Relaxed structures: SnMoS4

In SnMoS4, every Mo atom was replaced by V, Hf, W or Re. Each began in the structure of SnMoS4, and the atoms and the lattice relaxed within its symmetry.

SnMoS4 (R3m), relaxed in vdW-DF3-opt1 (Quantum ESPRESSO):
{"group": "R3m", "cell": {"a": 3.375, "c": 36.079}, "sites": [["Mo", "3a", 0, 0, 0.0004], ["S", "3a", 0, 0, 0.292], ["S", "3a", 0, 0, 0.3753], ["S", "3a", 0, 0, 0.7877], ["S", "3a", 0, 0, 0.8787], ["Sn", "3a", 0, 0, 0.4999]]}

SnMoS4 (R3m), relaxed in LDA (our DFT code):
{"group": "R3m", "cell": {"a": 3.339, "c": 35.129}, "sites": [["Mo", "3a", 0, 0, 0.9994], ["S", "3a", 0, 0, 0.1206], ["S", "3a", 0, 0, 0.2135], ["S", "3a", 0, 0, 0.6238], ["S", "3a", 0, 0, 0.7084], ["Sn", "3a", 0, 0, 0.5003]]}

SnMoS4 (R3m), relaxed in r2SCAN+rVV10 (our DFT code):
{"group": "R3m", "cell": {"a": 3.379, "c": 36.888}, "sites": [["Mo", "3a", 0, 0, 0.9998], ["S", "3a", 0, 0, 0.1225], ["S", "3a", 0, 0, 0.2107], ["S", "3a", 0, 0, 0.626], ["S", "3a", 0, 0, 0.7071], ["Sn", "3a", 0, 0, 0.4999]]}

SnMoS4 (R3m), relaxed in optB88-vdW (SIESTA):
{"group": "R3m", "cell": {"a": 3.431, "c": 36.277}, "sites": [["Mo", "3a", 0, 0, 0.9995], ["S", "3a", 0, 0, 0.1206], ["S", "3a", 0, 0, 0.2132], ["S", "3a", 0, 0, 0.6245], ["S", "3a", 0, 0, 0.7079], ["Sn", "3a", 0, 0, 0.5002]]}

SnVS4 (R3m), spin-polarized, relaxed in rVV10 (VASP):
{"group": "R3m", "cell": {"a": 3.467, "c": 35.497}, "sites": [["S", "3a", 0, 0, 0.1203], ["S", "3a", 0, 0, 0.2135], ["S", "3a", 0, 0, 0.6259], ["S", "3a", 0, 0, 0.7068], ["Sn", "3a", 0, 0, 0.5002], ["V", "3a", 0, 0, 0.9994]]}

SnVS4 (R3m), spin-polarized, relaxed in LDA (our DFT code) (doubtful):
{"group": "R3m", "cell": {"a": 3.366, "c": 32.677}, "sites": [["S", "3a", 0, 0, 0.1173], ["S", "3a", 0, 0, 0.2176], ["S", "3a", 0, 0, 0.6244], ["S", "3a", 0, 0, 0.7072], ["Sn", "3a", 0, 0, 0.5006], ["V", "3a", 0, 0, 0.9989]]}

SnVS4 (R3m), spin-polarized, relaxed in r2SCAN+rVV10 (our DFT code):
{"group": "R3m", "cell": {"a": 3.41, "c": 35.982}, "sites": [["S", "3a", 0, 0, 0.294], ["S", "3a", 0, 0, 0.3733], ["S", "3a", 0, 0, 0.7881], ["S", "3a", 0, 0, 0.8783], ["Sn", "3a", 0, 0, 0.4999], ["V", "3a", 0, 0, 0.0005]]}

SnVS4 (R3m), spin-polarized, relaxed in HSE06+D3(BJ) (our DFT code):
{"group": "R3m", "cell": {"a": 3.375, "c": 34.253}, "sites": [["S", "3a", 0, 0, 0.12], ["S", "3a", 0, 0, 0.2138], ["S", "3a", 0, 0, 0.6253], ["S", "3a", 0, 0, 0.7073], ["Sn", "3a", 0, 0, 0.5002], ["V", "3a", 0, 0, 0.9995]]}

SnVS4 (R3m), spin-polarized, relaxed in optB88-vdW (SIESTA):
{"group": "R3m", "cell": {"a": 3.461, "c": 35.032}, "sites": [["S", "3a", 0, 0, 0.1191], ["S", "3a", 0, 0, 0.2148], ["S", "3a", 0, 0, 0.6253], ["S", "3a", 0, 0, 0.7073], ["Sn", "3a", 0, 0, 0.5002], ["V", "3a", 0, 0, 0.9993]]}

SnHfS4 (R3m), unstable to distortion according to a learned potential, relaxed in rVV10 (VASP):
{"group": "R3m", "cell": {"a": 3.606, "c": 36.471}, "sites": [["Hf", "3a", 0, 0, 0.0003], ["S", "3a", 0, 0, 0.2907], ["S", "3a", 0, 0, 0.3764], ["S", "3a", 0, 0, 0.7885], ["S", "3a", 0, 0, 0.8782], ["Sn", "3a", 0, 0, 0.5]]}

SnHfS4 (R3m), unstable to distortion according to a learned potential, relaxed in LDA (our DFT code):
{"group": "R3m", "cell": {"a": 3.506, "c": 34.814}, "sites": [["Hf", "3a", 0, 0, 0.9996], ["S", "3a", 0, 0, 0.1207], ["S", "3a", 0, 0, 0.2128], ["S", "3a", 0, 0, 0.6222], ["S", "3a", 0, 0, 0.7106], ["Sn", "3a", 0, 0, 0.5]]}

SnHfS4 (R3m), unstable to distortion according to a learned potential, relaxed in r2SCAN+rVV10 (our DFT code):
{"group": "R3m", "cell": {"a": 3.549, "c": 37.0}, "sites": [["Hf", "3a", 0, 0, 0.0004], ["S", "3a", 0, 0, 0.2918], ["S", "3a", 0, 0, 0.3756], ["S", "3a", 0, 0, 0.7898], ["S", "3a", 0, 0, 0.8765], ["Sn", "3a", 0, 0, 0.4999]]}

SnHfS4 (R3m), unstable to distortion according to a learned potential, relaxed in HSE06+D3(BJ) (our DFT code):
{"group": "R3m", "cell": {"a": 3.514, "c": 35.666}, "sites": [["Hf", "3a", 0, 0, 0.0004], ["S", "3a", 0, 0, 0.2903], ["S", "3a", 0, 0, 0.3771], ["S", "3a", 0, 0, 0.7887], ["S", "3a", 0, 0, 0.8776], ["Sn", "3a", 0, 0, 0.4999]]}

SnHfS4 (R3m), unstable to distortion according to a learned potential, relaxed in optB88-vdW (SIESTA):
{"group": "R3m", "cell": {"a": 3.596, "c": 36.075}, "sites": [["Hf", "3a", 0, 0, 0.9998], ["S", "3a", 0, 0, 0.1207], ["S", "3a", 0, 0, 0.2124], ["S", "3a", 0, 0, 0.6235], ["S", "3a", 0, 0, 0.7097], ["Sn", "3a", 0, 0, 0.4998]]}

SnWS4 (R3m), relaxed in r2SCAN+D3(BJ) (our DFT code):
{"group": "R3m", "cell": {"a": 3.367, "c": 36.965}, "sites": [["S", "3a", 0, 0, 0.1225], ["S", "3a", 0, 0, 0.2105], ["S", "3a", 0, 0, 0.626], ["S", "3a", 0, 0, 0.7071], ["Sn", "3a", 0, 0, 0.4999], ["W", "3a", 0, 0, 0.9999]]}

SnWS4 (R3m), relaxed in rVV10 (VASP):
{"group": "R3m", "cell": {"a": 3.43, "c": 36.762}, "sites": [["S", "3a", 0, 0, 0.2923], ["S", "3a", 0, 0, 0.3749], ["S", "3a", 0, 0, 0.7881], ["S", "3a", 0, 0, 0.8784], ["Sn", "3a", 0, 0, 0.5], ["W", "3a", 0, 0, 0.0003]]}

SnWS4 (R3m), relaxed in LDA (our DFT code):
{"group": "R3m", "cell": {"a": 3.333, "c": 35.544}, "sites": [["S", "3a", 0, 0, 0.2917], ["S", "3a", 0, 0, 0.3757], ["S", "3a", 0, 0, 0.7872], ["S", "3a", 0, 0, 0.8791], ["Sn", "3a", 0, 0, 0.4999], ["W", "3a", 0, 0, 0.0004]]}

SnWS4 (R3m), relaxed in r2SCAN+rVV10 (our DFT code):
{"group": "R3m", "cell": {"a": 3.369, "c": 37.119}, "sites": [["S", "3a", 0, 0, 0.1227], ["S", "3a", 0, 0, 0.2104], ["S", "3a", 0, 0, 0.6262], ["S", "3a", 0, 0, 0.707], ["Sn", "3a", 0, 0, 0.4999], ["W", "3a", 0, 0, 0.9999]]}

SnWS4 (R3m), relaxed in HSE06+D3(BJ) (our DFT code):
{"group": "R3m", "cell": {"a": 3.323, "c": 35.588}, "sites": [["S", "3a", 0, 0, 0.1212], ["S", "3a", 0, 0, 0.212], ["S", "3a", 0, 0, 0.6245], ["S", "3a", 0, 0, 0.7085], ["Sn", "3a", 0, 0, 0.4999], ["W", "3a", 0, 0, 0.9998]]}

SnWS4 (R3m), relaxed in optB88-vdW (SIESTA):
{"group": "R3m", "cell": {"a": 3.42, "c": 36.525}, "sites": [["S", "3a", 0, 0, 0.1209], ["S", "3a", 0, 0, 0.2129], ["S", "3a", 0, 0, 0.6247], ["S", "3a", 0, 0, 0.7078], ["Sn", "3a", 0, 0, 0.5002], ["W", "3a", 0, 0, 0.9995]]}

SnReS4 (R3m), relaxed in rVV10 (VASP):
{"group": "R3m", "cell": {"a": 3.481, "c": 35.632}, "sites": [["Re", "3a", 0, 0, 0.001], ["S", "3a", 0, 0, 0.2943], ["S", "3a", 0, 0, 0.3744], ["S", "3a", 0, 0, 0.786], ["S", "3a", 0, 0, 0.8791], ["Sn", "3a", 0, 0, 0.4993]]}

SnReS4 (R3m), relaxed in vdW-DF3-opt1 (Quantum ESPRESSO):
{"group": "R3m", "cell": {"a": 3.418, "c": 35.123}, "sites": [["Re", "3a", 0, 0, 0.0012], ["S", "3a", 0, 0, 0.2944], ["S", "3a", 0, 0, 0.3747], ["S", "3a", 0, 0, 0.7855], ["S", "3a", 0, 0, 0.8791], ["Sn", "3a", 0, 0, 0.4991]]}

SnReS4 (R3m), relaxed in LDA (our DFT code):
{"group": "R3m", "cell": {"a": 3.383, "c": 34.172}, "sites": [["Re", "3a", 0, 0, 0.9983], ["S", "3a", 0, 0, 0.1204], ["S", "3a", 0, 0, 0.216], ["S", "3a", 0, 0, 0.6241], ["S", "3a", 0, 0, 0.7057], ["Sn", "3a", 0, 0, 0.5014]]}

SnReS4 (R3m), relaxed in r2SCAN+rVV10 (our DFT code):
{"group": "R3m", "cell": {"a": 3.418, "c": 36.017}, "sites": [["Re", "3a", 0, 0, 0.9993], ["S", "3a", 0, 0, 0.122], ["S", "3a", 0, 0, 0.2123], ["S", "3a", 0, 0, 0.6271], ["S", "3a", 0, 0, 0.705], ["Sn", "3a", 0, 0, 0.5004]]}

SnReS4 (R3m), relaxed in HSE06+D3(BJ) (our DFT code):
{"group": "R3m", "cell": {"a": 3.384, "c": 34.484}, "sites": [["Re", "3a", 0, 0, 0.0008], ["S", "3a", 0, 0, 0.294], ["S", "3a", 0, 0, 0.3743], ["S", "3a", 0, 0, 0.7861], ["S", "3a", 0, 0, 0.8794], ["Sn", "3a", 0, 0, 0.4994]]}

SnReS4 (R3m), relaxed in optB88-vdW (SIESTA):
{"group": "R3m", "cell": {"a": 3.464, "c": 35.402}, "sites": [["Re", "3a", 0, 0, 0.0012], ["S", "3a", 0, 0, 0.294], ["S", "3a", 0, 0, 0.375], ["S", "3a", 0, 0, 0.7848], ["S", "3a", 0, 0, 0.8799], ["Sn", "3a", 0, 0, 0.4991]]}

SnVS4 (R3m), held on the lattice of SnMoS4, spin-polarized, relaxed in r2SCAN+D3(BJ) (our DFT code) (doubtful):
{"group": "R3m", "cell": {"a": 3.376, "c": 36.696}, "sites": [["S", "3a", 0, 0, 0.2945], ["S", "3a", 0, 0, 0.3727], ["S", "3a", 0, 0, 0.7889], ["S", "3a", 0, 0, 0.8776], ["Sn", "3a", 0, 0, 0.5], ["V", "3a", 0, 0, 0.0003]]}

SnVS4 (R3m), held on the lattice of SnMoS4, spin-polarized, relaxed in rVV10 (VASP):
{"group": "R3m", "cell": {"a": 3.439, "c": 36.488}, "sites": [["S", "3a", 0, 0, 0.1212], ["S", "3a", 0, 0, 0.2123], ["S", "3a", 0, 0, 0.6267], ["S", "3a", 0, 0, 0.7061], ["Sn", "3a", 0, 0, 0.5], ["V", "3a", 0, 0, 0.9996]]}

SnVS4 (R3m), held on the lattice of SnMoS4, spin-polarized, relaxed in LDA (our DFT code) (doubtful):
{"group": "R3m", "cell": {"a": 3.339, "c": 35.105}, "sites": [["S", "3a", 0, 0, 0.2941], ["S", "3a", 0, 0, 0.3734], ["S", "3a", 0, 0, 0.7862], ["S", "3a", 0, 0, 0.8799], ["Sn", "3a", 0, 0, 0.4998], ["V", "3a", 0, 0, 0.0006]]}

SnVS4 (R3m), held on the lattice of SnMoS4, spin-polarized, relaxed in r2SCAN+rVV10 (our DFT code):
{"group": "R3m", "cell": {"a": 3.379, "c": 36.878}, "sites": [["S", "3a", 0, 0, 0.2946], ["S", "3a", 0, 0, 0.3725], ["S", "3a", 0, 0, 0.7891], ["S", "3a", 0, 0, 0.8775], ["Sn", "3a", 0, 0, 0.5], ["V", "3a", 0, 0, 0.0003]]}

SnVS4 (R3m), held on the lattice of SnMoS4, spin-polarized, relaxed in HSE06+D3(BJ) (our DFT code):
{"group": "R3m", "cell": {"a": 3.326, "c": 35.422}, "sites": [["S", "3a", 0, 0, 0.121], ["S", "3a", 0, 0, 0.2125], ["S", "3a", 0, 0, 0.6262], ["S", "3a", 0, 0, 0.7065], ["Sn", "3a", 0, 0, 0.5001], ["V", "3a", 0, 0, 0.9996]]}

SnVS4 (R3m), held on the lattice of SnMoS4, spin-polarized, relaxed in optB88-vdW (SIESTA):
{"group": "R3m", "cell": {"a": 3.431, "c": 36.291}, "sites": [["S", "3a", 0, 0, 0.1204], ["S", "3a", 0, 0, 0.2132], ["S", "3a", 0, 0, 0.6264], ["S", "3a", 0, 0, 0.7064], ["Sn", "3a", 0, 0, 0.5001], ["V", "3a", 0, 0, 0.9996]]}
